PtCuZn4 (C2/m)

PtCuZn4 was built from PdCuZn4 (C2/m) by replacing Pd by Pt.

Our DFT code relaxed the cell in r2SCAN, with our DFT code's soft PAW datasets, plane waves to 500 eV, Gaussian smearing of 0.1 eV. A copy was also relaxed with PBEsol (our DFT code), the machine-learned potential PET-OMAD-S and BEEF-vdW (VASP).

Computing times, on virtual CPUs of a shared AMD EPYC server
Method | k-points | One run
r2SCAN (our DFT code) | 11×11×7 | 83 s on 1 CPU
PBEsol (our DFT code) | 11×11×7 | 52 s on 1 CPU
BEEF-vdW (VASP) | 11×11×7 | not given
r2SCAN+SOC (our DFT code) | 11×11×7 | 2.8 min on 2 CPUs
PET-OMAD-S | n/a | under 1 s on 1 CPU
One run is the wall time to compute the 6-atom cell from scratch, at fixed geometry with those k-points, plus any analysis of its bands, orbitals and charges, which differs between methods.

BEEF-vdW is a GGA with nonlocal correlation for dispersion forces, fitted with surface chemistry in mind. The density of states is a broadened average over interpolated bands, and can be 20% or more from the value at the Fermi level itself.

The crystal is monoclinic (C2/m). Its primitive cell in extended XYZ format, in Å:
6
Lattice="4.2837 -1.834 0.0188 4.2837 1.834 0.0188 -1.7808 0 5.1665" pbc="T T T"
Cu -0.89 0 2.583
Zn 2.564 0 0.903
Zn 4.222 0 4.301
Zn 1.706 0 3.438
Zn 5.08 0 1.766
Pt 0 0 0

Property | r2SCAN | PBEsol | PET-OMAD-S | BEEF-vdW
Formation energy (eV/atom) | −0.272 | −0.251 | −0.281 | −0.231
Volume per atom (Å³) | 13.55 | 13.37 | 13.34 | 14.49
Bulk modulus (GPa) | 138 | 141 | 133 | n/a
Density of states at E_F (states/eV per atom) | 0.28 | 0.30 | n/a | 0.30
Shear modulus (GPa) | 36 | n/a | 36 | n/a
Debye temperature from elasticity (K) | 259 | n/a | 257 | n/a
Highest phonon at Γ (cm⁻¹) | n/a | 210 | 211 | n/a

It has no band gap in r2SCAN.

At 0 K, PBEsol finds no imaginary vibration at the zone centre.